Relaxed structures: WMo3S8

One point defect at a time was put into WMo3S8: S vacancy (site 3 of 4); Mo vacancy (site 3 of 3); S interstitial. The perfect cell has 24 atoms. Its lattice was held, and the atoms relaxed.

A neutral S vacancy (site 3 of 4) in WMo3S8 (Pmm2), 24-atom cell, relaxed in PBE+D3(BJ) (VASP):
23
Lattice="-6.2996 0 0 3.1498 0 5.4559 0 12.0851 0" pbc="T T T"
S -3.153 1.574 0.91
S 0.003 1.574 0.91
Mo -3.18 6.032 0.938
Mo 0.03 6.032 0.938
S -3.149 10.528 0.908
S -0.001 10.528 0.908
Mo -4.725 0.006 1.817
Mo -1.575 0.01 1.817
S -1.575 4.465 1.833
S -4.725 7.604 1.819
S -1.575 7.589 1.786
S -1.575 1.574 3.636
S 1.575 1.573 3.632
W -1.575 6.034 3.629
W 1.575 6.045 3.601
S -1.575 10.529 3.635
S 1.575 10.528 3.637
Mo -3.15 0.009 4.545
Mo 0 0.009 4.545
S -3.146 4.474 4.535
S -0.004 4.474 4.535
S -3.175 7.594 4.568
S 0.025 7.594 4.568

A neutral Mo vacancy (site 3 of 3) in WMo3S8 (Pmm2), 24-atom cell, spin-polarized, relaxed in PBE+D3(BJ) (VASP):
{"group": "Amm2", "cell": {"a": 12.085, "b": 6.3, "c": 10.912}, "sites": [["Mo", "2a", 0, 0, 0.4165], ["Mo", "2a", 0, 0, 0.9165], ["Mo", "2b", 0.5, 0, 0.5882], ["Mo", "4d", 0, 0.2499, 0.6666], ["S", "4c", 0.1294, 0, 0.0832], ["S", "4c", 0.1296, 0, 0.5832], ["S", "4c", 0.3716, 0, 0.9166], ["S", "4c", 0.3727, 0, 0.4169], ["S", "8f", 0.1296, 0.25, 0.8332], ["S", "8f", 0.3712, 0.2494, 0.6673], ["W", "4e", 0.5, 0.2436, 0.8301]]}

A neutral S interstitial in WMo3S8 (Pmm2), 24-atom cell, relaxed in PBE+D3(BJ) (VASP) (doubtful: the cells may differ in a second way, such as a distortion that only some of them made, so their differences needn't come from the stated change):
25
Lattice="-6.2996 0 0 3.1498 0 5.4559 0 12.0851 0" pbc="T T T"
Mo -6.279 5.758 0.02
Mo -3.17 5.758 0.02
S -4.725 4.221 0.945
S -1.575 4.213 0.925
S -4.725 7.368 0.924
S -1.575 7.203 0.969
S -3.132 1.818 1.811
S -0.017 1.818 1.811
S -3.165 10.775 1.788
S 0.015 10.775 1.788
Mo -1.575 0.238 2.709
Mo -4.725 0.292 2.678
W 1.575 5.798 2.746
W -1.575 5.725 2.777
S -3.174 4.214 3.662
S 0.024 4.214 3.662
S -3.126 7.342 3.659
S -0.024 7.342 3.659
S -1.575 1.821 4.508
S 1.575 1.81 4.532
S -1.575 10.768 4.541
S 1.575 10.947 4.522
S 1.575 9.108 5.365
Mo -3.119 0.295 5.453
Mo -0.031 0.295 5.453
